Relaxed structures: Mg2Zn3O5

The amount of F in Mg2Zn3O5 was varied, by putting it in place of one O atom (next to 4 Mg) in cells of 20 and 10 atoms. In each cell the atoms and the lattice relaxed.

F substituting for O (next to 4 Mg) in Mg2Zn3O5 (I-4m2), 10% F, relaxed in PBEsol (VASP):
{"group": "C222", "cell": {"a": 4.667, "b": 22.437, "c": 4.667}, "sites": [["F", "2d", 0, 0, 0.5], ["Mg", "8l", 0.2354, 0.4454, 0.2354], ["O", "2b", 0, 0.5, 0], ["O", "4g", 0, 0.0988, 0], ["O", "4g", 0, 0.3005, 0], ["O", "4h", 0, 0.2003, 0.5], ["O", "4h", 0, 0.4012, 0.5], ["Zn", "4k", 0.25, 0.25, 0.2483], ["Zn", "8l", 0.2484, 0.1521, 0.7481]]}

F substituting for O (next to 4 Mg) in Mg2Zn3O5 (I-4m2), 20% F, relaxed in PBEsol (VASP):
10
Lattice="0 -3.347 0 -3.347 0 0 1.6735 -1.6735 -11.2131" pbc="T T T"
O -1.673 -3.347 -10.11
Zn -1.673 -1.673 -9.065
O 0 -1.673 -7.866
Mg 0 -3.347 -6.926
F -1.673 -3.347 -5.607
Mg -1.673 -1.673 -4.287
O 0 -1.673 -3.347
Zn 0 -3.347 -2.148
O -1.673 -3.347 -1.103
Zn -1.673 -1.673 0
